Relaxed structures: Pt5NiSi3

In Pt5NiSi3, every Pt atom was replaced by Co or Pd. Each began in the structure of Pt5NiSi3, and the atoms and the lattice relaxed within its symmetry.

Co5NiSi3 (Amm2), held on the lattice of Pt5NiSi3, spin-polarized, relaxed in PBEsol (VASP):
{"group": "Amm2", "cell": {"a": 3.485, "b": 11.263, "c": 6.396}, "sites": [["Co", "2a", 0, 0, 0.257], ["Co", "4d", 0, 0.1328, 0.8728], ["Co", "4e", 0.5, 0.1974, 0.1895], ["Ni", "2b", 0.5, 0, 0.6162], ["Si", "2b", 0.5, 0, 0.0033], ["Si", "4d", 0, 0.1641, 0.4995]]}
